Relaxed structures: SrPtIn2

Films of SrPtIn2 with (001) faces were cut to different thicknesses. Each has the bulk's composition, and bare surfaces. Indices refer to the conventional cell of the ordered crystal (Cmcm). The in-plane lattice was held at the bulk's, and all atoms relaxed.

SrPtIn2 (Cmcm), relaxed in PBEsol (VASP):
{"group": "Cmcm", "cell": {"a": 4.476, "b": 10.861, "c": 7.852}, "sites": [["In", "8f", 0, 0.3496, 0.5538], ["Pt", "4c", 0, 0.2192, 0.25], ["Sr", "4c", 0, 0.0629, 0.75]]}

The (001) surface of SrPtIn2 (Cmcm), 3.9 Å film, relaxed in PBEsol (VASP):
4
Lattice="4.4758 0 0 -2.2379 5.431 0 0 0 16.0818" pbc="T T F"
In 2.238 1.695 6.512
Pt 0 2.277 8.041
Sr 2.238 4.729 8.041
In 2.238 1.695 9.57

The (001) surface of SrPtIn2 (Cmcm), 7.9 Å film, relaxed in PBEsol (VASP):
8
Lattice="4.4758 0 0 -2.2379 5.431 0 0 0 20.0078" pbc="T T F"
In 2.238 1.713 6.606
Sr 2.238 4.773 7.908
Pt 0 2.396 8.01
In 2.238 1.621 9.667
In 0 3.81 10.341
Pt 2.238 3.035 11.997
Sr 0 0.658 12.1
In 0 3.718 13.402

The (001) surface of SrPtIn2 (Cmcm), 11.8 Å film, relaxed in PBEsol (VASP):
12
Lattice="4.4758 0 0 -2.2379 5.431 0 0 0 23.9338" pbc="T T F"
In 2.238 1.673 6.544
Sr 2.238 4.733 7.902
Pt 0 2.349 8.02
In 2.238 1.66 9.603
In 0 3.802 10.399
Sr 0 0.657 11.967
Pt 2.238 3.029 11.967
In 0 3.802 13.535
In 2.238 1.66 14.331
Pt 0 2.349 15.914
Sr 2.238 4.733 16.032
In 2.238 1.673 17.389

The (001) surface of SrPtIn2 (Cmcm), 15.7 Å film, relaxed in PBEsol (VASP):
16
Lattice="4.4758 0 0 -2.2379 5.431 0 0 0 27.8598" pbc="T T F"
In 2.238 1.674 6.535
Sr 2.238 4.73 7.888
Pt 0 2.344 8.025
In 2.238 1.645 9.602
In 0 3.803 10.395
Sr 0 0.671 11.984
Pt 2.238 3.046 11.965
In 0 3.793 13.508
In 2.238 1.638 14.351
Pt 0 2.385 15.895
Sr 2.238 4.76 15.875
In 2.238 1.628 17.464
In 0 3.786 18.258
Pt 2.238 3.087 19.835
Sr 0 0.701 19.972
In 0 3.757 21.324
